Relaxed structures: MnAu5In

One point defect at a time was put into MnAu5In: Mn vacancy; In vacancy. The perfect cell has 28 atoms. Its lattice was held, and the atoms relaxed.

MnAu5In (P4/mmm), spin-polarized, relaxed in r2SCAN:
{"group": "P4/mmm", "cell": {"a": 3.986, "c": 8.403}, "sites": [["Au", "1c", 0.5, 0.5, 0], ["Au", "4i", 0, 0.5, 0.2536], ["In", "1d", 0.5, 0.5, 0.5], ["Mn", "1a", 0, 0, 0]]}

MnAu5In (P4/mmm), spin-polarized, relaxed in PBEsol:
{"group": "P4/mmm", "cell": {"a": 3.916, "c": 8.437}, "sites": [["Au", "1c", 0.5, 0.5, 0], ["Au", "4i", 0, 0.5, 0.2509], ["In", "1d", 0.5, 0.5, 0.5], ["Mn", "1a", 0, 0, 0]]}

A neutral Mn vacancy in MnAu5In (P4/mmm), 28-atom cell, spin-polarized, relaxed in r2SCAN:
{"group": "I4/mmm", "cell": {"a": 7.973, "c": 16.807}, "sites": [["Au", "8h", 0.2435, 0.2435, 0], ["Au", "16n", 0, 0.2483, 0.1273], ["Au", "16n", 0, 0.2502, 0.3751], ["In", "8f", 0.25, 0.25, 0.25], ["Mn", "2b", 0, 0, 0.5], ["Mn", "4c", 0, 0.5, 0]]}

A neutral Mn vacancy in MnAu5In (P4/mmm), 28-atom cell, spin-polarized, relaxed in PBEsol:
{"group": "I4/mmm", "cell": {"a": 7.832, "c": 16.874}, "sites": [["Au", "8h", 0.2428, 0.2428, 0], ["Au", "16n", 0, 0.2487, 0.1264], ["Au", "16n", 0, 0.2501, 0.3765], ["In", "8f", 0.25, 0.25, 0.25], ["Mn", "2b", 0, 0, 0.5], ["Mn", "4c", 0, 0.5, 0]]}

A neutral In vacancy in MnAu5In (P4/mmm), 28-atom cell, spin-polarized, relaxed in r2SCAN:
{"group": "I4/mmm", "cell": {"a": 7.973, "c": 16.807}, "sites": [["Au", "4d", 0, 0.5, 0.25], ["Au", "4e", 0, 0, 0.2518], ["Au", "16n", 0, 0.2462, 0.3785], ["Au", "16n", 0, 0.2511, 0.1237], ["In", "2a", 0, 0, 0], ["In", "4c", 0, 0.5, 0], ["Mn", "8f", 0.25, 0.25, 0.25]]}

A neutral In vacancy in MnAu5In (P4/mmm), 28-atom cell, spin-polarized, relaxed in PBEsol:
{"group": "I4/mmm", "cell": {"a": 7.832, "c": 16.874}, "sites": [["Au", "4d", 0, 0.5, 0.25], ["Au", "4e", 0, 0, 0.2486], ["Au", "16n", 0, 0.2472, 0.1235], ["Au", "16n", 0, 0.2509, 0.3752], ["In", "2b", 0, 0, 0.5], ["In", "4c", 0, 0.5, 0], ["Mn", "8f", 0.25, 0.25, 0.25]]}
